Crystal record: Y3RhPd2In2Sn (Amm2)

The starting structure is a calculated one from the Open Quantum Materials Database.

Method
Our DFT code relaxed the cell in r2SCAN, with our DFT code's soft PAW datasets, plane waves to 500 eV, Gaussian smearing of 0.1 eV. That geometry also served for the hybrid HSE06 (our DFT code). A copy was also relaxed with PBEsol (our DFT code) and the machine-learned potential PET-OMat-S.

Computing times, on virtual CPUs of a shared AMD EPYC server
Method | k-points | One run
r2SCAN (our DFT code) | 8×5×5 | 2.7 min on 1 CPU
r2SCAN (VASP) | 8×5×5 | not given
PBEsol (our DFT code) | 8×5×5 | 74 s on 1 CPU
r2SCAN (our DFT code, second run) | 8×5×5 | 87 s on 1 CPU
OFR2 (VASP) | 8×5×5 | not given
HSE06 (our DFT code) | 8×5×5 | 71 s on 8 CPUs
HSE12s (our DFT code) | 8×5×5 | 80 s on 8 CPUs
PET-OMat-S | n/a | under 1 s on 1 CPU
One run is the wall time to compute the 9-atom cell from scratch, at fixed geometry with those k-points, plus any analysis of its bands, orbitals and charges, which differs between methods.

HSE06 tends to make a metal's bands too wide and its moments too large, so a GGA is often nearer to measurement. The density of states is a broadened average over interpolated bands, and can be 20% or more from the value at the Fermi level itself.

Structure
The crystal is orthorhombic (Amm2). Its primitive cell in extended XYZ format, in Å:
9
Lattice="3.8029 0 0 0 6.6285 3.8405 0 -6.6285 3.8405" pbc="T T T"
Y 0 0 7.676
Y 0 2.671 4.637
Y 0 -2.671 4.637
Rh 0 0 3.151
Pd 1.901 -4.428 3.075
Pd 1.901 4.428 3.075
In 1.901 1.711 2.084
In 1.901 -1.711 2.084
Sn 1.901 0 5.07

Stability
At 0 K, PBEsol finds no imaginary vibration at the zone centre, though PET-OMat-S finds a vibration that is very soft or unstable.

Properties
Formation energy (eV/atom): r2SCAN gives −0.929, PBEsol gives −0.878, PET-OMat-S gives −0.857
Volume per atom (Å³): r2SCAN gives 21.51, PBEsol gives 20.91, PET-OMat-S gives 21.83
Bulk modulus (GPa): PBEsol gives 104, PET-OMat-S gives 90
Density of states at E_F (states/eV per atom): r2SCAN gives 0.64, HSE06 gives 0.53, PBEsol gives 0.68
Shear modulus (GPa): PBEsol gives 38, PET-OMat-S gives 36
Debye temperature from elasticity (K): PBEsol gives 260, PET-OMat-S gives 254
Highest phonon at Γ (cm⁻¹): PBEsol gives 185, PET-OMat-S gives 178

It has no band gap in r2SCAN. It has none in HSE06 or HSE12s either.